Computed properties of Bi3AsSe6 (Cm)

The starting structure is that of Bi2Se3 (R-3m), with 1/4 of the Bi replaced by As in one ordered arrangement.

PBE+D3(BJ): plane-wave DFT (VASP), gave the structure
MACE-MPA-0+D3(BJ): machine-learned potential, relaxed for itself

Computing times, on virtual CPUs of a shared server
Method | k-points | One run
PBE+D3(BJ) (VASP) | 6×4×6 | 3.8 min on 4 CPUs
MACE-MPA-0+D3(BJ) | n/a | under 1 s on 1 CPU
One run is the wall time to compute the 10-atom cell from scratch, at fixed geometry with those k-points, plus any analysis of its bands, orbitals and charges, which differs between methods.

Spin-orbit coupling is left out of the properties listed below, though the crystal holds Bi.

The crystal is monoclinic (Cm). Its primitive cell in extended XYZ format, in Å:
10
Lattice="0 4.0475 0 -0.843 0 7.0029 9.4765 -2.0238 -0.0261" pbc="T T T"
As 1.819 2.024 1.344
Se 0.109 0 0.079
Se 5.876 0 0.698
Se 3.039 0 2.546
Se -0.363 2.024 3.462
Se 5.436 2.024 4.25
Se 2.652 2.024 6.451
Bi 7.289 2.024 2.081
Bi 1.28 0 4.902
Bi 6.975 0 5.595

Bi has 6 Se at 2.83 to 3.06 Å; As has 6 Se at 2.53 to 3.04 Å.

Method | Band gap (eV) | Formation energy (eV/atom) | Volume per atom (Å³) | Bulk modulus (GPa)
PBE+D3(BJ) | 0.26 | −0.314 | 26.85 | n/a
MACE-MPA-0+D3(BJ) | n/a | −0.358 | 26.98 | 35

The PBE+D3(BJ) gap is so narrow that the bands may be crossed or inverted.

At 0 K, MACE-MPA-0+D3(BJ) finds no imaginary vibration in a supercell of 80 atoms.